CdCoRhO4 (Pnma)

The starting structure is that of CaRh2O4 (Pnma), with the Rh on one of its sites replaced by Co, and Ca replaced by Cd.

Method
VASP relaxed the atoms and the lattice in PBE+U, with PBE PAW potentials (O, Co, Rh_pv, Cd), a 520 eV cutoff, Gaussian smearing of 0.05 eV, U = 3.32 eV on Co d and 3×8×2 k-points along the computed cell's own vectors. r2SCAN was run once at that geometry, with no U, from the same starting spins. The spins are collinear and spin–orbit coupling is left out, so no moment has an orbital part. An atom's moment is the part within a sphere round it, so the atoms' moments needn't add up to the cell's.

Computing times, on virtual CPUs of a shared Intel Xeon server
Method | k-points | Work | Runs | Total CPU time
PBE+U (VASP) | 3×8×2 | 1 cell of 28 atoms, relaxed | 16 | 20 h
r2SCAN (VASP) | 3×8×2 | 1 cell of 28 atoms, fixed geometry | 1 | 2.2 h
A total includes any relaxation, mostly from another method's geometry, and further runs for band edges, spin states, other properties or references, whose cells and meshes can differ.

The PBE+U formation energy is against the pure elements, each relaxed by the same method but with no U on Co. It includes the fitted corrections of Wang et al. (2021) that the Materials Project uses: −0.687 eV for each O and −1.638 eV for each Co. In a test on known compounds, such values lay typically 0.05 eV per atom from measured enthalpies, and over 0.18 in one case of ten. It doesn't show whether the crystal is stable against other compounds.

Structure
The crystal is orthorhombic, Pnma (No. 62), with a = 9.081 Å, b = 2.993 Å, c = 10.731 Å. These and the sites are of the conventional cell, and the computed one has 28 atoms.

Element | Site | Position | Spin moment in PBE+U (μB) | Spin moment in r2SCAN (μB)
O | 4c | 0.0883, 1/4, 0.9281 | 0.00 | 0.00
O | 4c | 0.4642, 1/4, 0.2038 | 0.00 | 0.00
O | 4c | 0.1104, 3/4, 0.4760 | 0.00 | 0.00
O | 4c | 0.2095, 3/4, 0.1583 | 0.00 | 0.00
Co | 4c | 0.0821, 1/4, 0.5945 | 0.00 | 0.00
Rh | 4c | 0.0589, 1/4, 0.1171 | 0.00 | 0.00
Cd | 4c | 0.2360, 1/4, 0.3376 | 0.00 | 0.00

Results
Net spin moment of the 28-atom cell: PBE+U gives 0.00 μB, r2SCAN gives 0.01 μB
Formation energy: PBE+U gives −1.214 eV/atom
Volume: PBE+U gives 10.42 Å³ per atom

In PBE+U the state given has no atom with a moment of 0.1 μB or more, and a gap at the computed k-points. Its spins started with sizes of 0.6 μB on Co and 1 μB on Rh. The crystal was first relaxed from a start with parallel spins, and two other patterns of signs were then tried at that geometry. Both ended with much the same moments as the first. An order that wasn't tried may lie lower. The same was done from high starting moments on Co, which ended 25 meV per atom higher, with up to 3.0 μB on Co. The relaxation kept the symmetry of the atoms and their starting spins. Any distortions of under 0.02 Å were then averaged out.